Relaxed structures: VN

The amount of O in VN was varied, by putting it in place of one N atom in cells of 36, 16 and 8 atoms. In each cell the atoms and the lattice relaxed.

VN (P63/mmc), relaxed in r2SCAN (VASP):
{"group": "P6_3/mmc", "cell": {"a": 2.758, "c": 5.157}, "sites": [["N", "2a", 0, 0, 0], ["V", "2c", "1/3", "2/3", 0.25]]}

O substituting for N in VN (P63/mmc), 5.56% O, relaxed in r2SCAN (VASP):
{"group": "R-3m", "cell": {"a": 8.267, "c": 15.527}, "sites": [["N", "3b", 0, 0, 0.5], ["N", "6c", 0, 0, 0.166], ["N", "6c", 0, 0, 0.333], ["N", "18f", 0, 0.3317, 0], ["N", "18g", 0, 0.3329, 0.5], ["O", "3a", 0, 0, 0], ["V", "18h", 0.1074, 0.5537, 0.7518], ["V", "18h", 0.1108, 0.5554, 0.4166], ["V", "18h", 0.111, 0.5555, 0.0829]]}

O substituting for N in VN (P63/mmc), 5.56% O, relaxed in PBEsol (Quantum ESPRESSO):
{"group": "R-3m", "cell": {"a": 8.22, "c": 15.341}, "sites": [["N", "3b", 0, 0, 0.5], ["N", "6c", 0, 0, 0.166], ["N", "6c", 0, 0, 0.333], ["N", "18f", 0, 0.3318, 0], ["N", "18g", 0, 0.3329, 0.5], ["O", "3a", 0, 0, 0], ["V", "18h", 0.1077, 0.5538, 0.7517], ["V", "18h", 0.1107, 0.5554, 0.4166], ["V", "18h", 0.1111, 0.5555, 0.0829]]}

O substituting for N in VN (P63/mmc), 12.5% O, relaxed in r2SCAN (VASP):
{"group": "P-3m1", "cell": {"a": 5.508, "c": 5.196}, "sites": [["N", "1a", 0, 0, 0], ["N", "3e", 0, 0.5, 0], ["N", "3f", 0, 0.5, 0.5], ["O", "1b", 0, 0, 0.5], ["V", "2d", "1/3", "2/3", 0.2516], ["V", "6i", 0.1688, 0.3376, 0.7542]]}

O substituting for N in VN (P63/mmc), 12.5% O, relaxed in PBEsol (Quantum ESPRESSO):
{"group": "P-3m1", "cell": {"a": 5.477, "c": 5.132}, "sites": [["N", "1a", 0, 0, 0], ["N", "3e", 0, 0.5, 0], ["N", "3f", 0, 0.5, 0.5], ["O", "1b", 0, 0, 0.5], ["V", "2d", "1/3", "2/3", 0.2516], ["V", "6i", 0.1687, 0.3374, 0.754]]}

O substituting for N in VN (P63/mmc), 25% O, relaxed in r2SCAN (VASP):
8
Lattice="-1.3786 2.3879 0 -1.3786 -2.3879 0 0 0 10.4525" pbc="T T T"
V -1.379 -0.796 1.226
O 0 0 2.613
V -1.379 0.796 4
N 0 0 5.235
V -1.379 -0.796 6.552
N 0 0 7.839
V -1.379 0.796 9.127
N 0 0 10.444

O substituting for N in VN (P63/mmc), 25% O, relaxed in PBEsol (Quantum ESPRESSO):
8
Lattice="-1.3713 2.3752 0 -1.3713 -2.3752 0 0 0 10.3198" pbc="T T T"
V -1.371 -0.792 1.211
O 0 0 2.58
V -1.371 0.792 3.949
N 0 0 5.169
V -1.371 -0.792 6.467
N 0 0 7.74
V -1.371 0.792 9.013
N 0 0 10.311

O substituting for N in VN (P63/mmc), 25% O, relaxed in PBE (CP2K):
8
Lattice="-1.387 2.4023 0 -1.387 -2.4023 0 0 0 10.4553" pbc="T T T"
V -1.387 -0.801 1.218
O 0 0 2.614
V -1.387 0.801 4.01
N 0 0 5.241
V -1.387 -0.801 6.555
N 0 0 7.842
V -1.387 0.801 9.128
N 0 0 10.442
